Relaxed structures: Pr3AlC

In Pr3AlC, every Al atom was replaced by Ga, Cd or In. Each began in the structure of Pr3AlC, and the atoms and the lattice relaxed within its symmetry.

Pr3AlC (Pm-3m), spin-polarized, relaxed in PBE (our DFT code):
{"group": "Pm-3m", "cell": {"a": 4.985}, "sites": [["Al", "1a", 0, 0, 0], ["C", "1b", 0.5, 0.5, 0.5], ["Pr", "3c", 0, 0.5, 0.5]]}

Pr3AlC (Pm-3m), spin-polarized, relaxed in PBE+U (VASP):
{"group": "Pm-3m", "cell": {"a": 5.113}, "sites": [["Al", "1a", 0, 0, 0], ["C", "1b", 0.5, 0.5, 0.5], ["Pr", "3c", 0, 0.5, 0.5]]}

Pr3AlC (Pm-3m), spin-polarized, relaxed in r2SCAN (our DFT code):
{"group": "Pm-3m", "cell": {"a": 5.061}, "sites": [["Al", "1a", 0, 0, 0], ["C", "1b", 0.5, 0.5, 0.5], ["Pr", "3c", 0, 0.5, 0.5]]}

Pr3GaC (Pm-3m), spin-polarized, unstable to distortion according to a learned potential, relaxed in PBE (our DFT code):
{"group": "Pm-3m", "cell": {"a": 4.961}, "sites": [["C", "1b", 0.5, 0.5, 0.5], ["Ga", "1a", 0, 0, 0], ["Pr", "3c", 0, 0.5, 0.5]]}

Pr3GaC (Pm-3m), spin-polarized, unstable to distortion according to a learned potential, relaxed in PBE+U (VASP):
{"group": "Pm-3m", "cell": {"a": 5.091}, "sites": [["C", "1b", 0.5, 0.5, 0.5], ["Ga", "1a", 0, 0, 0], ["Pr", "3c", 0, 0.5, 0.5]]}

Pr3GaC (Pm-3m), spin-polarized, unstable to distortion according to a learned potential, relaxed in r2SCAN (our DFT code):
{"group": "Pm-3m", "cell": {"a": 5.033}, "sites": [["C", "1b", 0.5, 0.5, 0.5], ["Ga", "1a", 0, 0, 0], ["Pr", "3c", 0, 0.5, 0.5]]}

Pr3CdC (Pm-3m), spin-polarized, unstable to distortion according to a learned potential, relaxed in PBE+U (VASP):
{"group": "Pm-3m", "cell": {"a": 5.156}, "sites": [["C", "1b", 0.5, 0.5, 0.5], ["Cd", "1a", 0, 0, 0], ["Pr", "3c", 0, 0.5, 0.5]]}

Pr3CdC (Pm-3m), spin-polarized, unstable to distortion according to a learned potential, relaxed in r2SCAN (our DFT code):
{"group": "Pm-3m", "cell": {"a": 5.129}, "sites": [["C", "1b", 0.5, 0.5, 0.5], ["Cd", "1a", 0, 0, 0], ["Pr", "3c", 0, 0.5, 0.5]]}

Pr3CdC (Pm-3m), held on the lattice of Pr3AlC, spin-polarized, relaxed in PBE (our DFT code):
{"group": "Pm-3m", "cell": {"a": 4.988}, "sites": [["C", "1b", 0.5, 0.5, 0.5], ["Cd", "1a", 0, 0, 0], ["Pr", "3c", 0, 0.5, 0.5]]}

Pr3CdC (Pm-3m), held on the lattice of Pr3AlC, spin-polarized, relaxed in PBE+U (VASP):
{"group": "Pm-3m", "cell": {"a": 5.113}, "sites": [["C", "1b", 0.5, 0.5, 0.5], ["Cd", "1a", 0, 0, 0], ["Pr", "3c", 0, 0.5, 0.5]]}

Pr3CdC (Pm-3m), held on the lattice of Pr3AlC, spin-polarized, relaxed in r2SCAN (our DFT code):
{"group": "Pm-3m", "cell": {"a": 5.061}, "sites": [["C", "1b", 0.5, 0.5, 0.5], ["Cd", "1a", 0, 0, 0], ["Pr", "3c", 0, 0.5, 0.5]]}
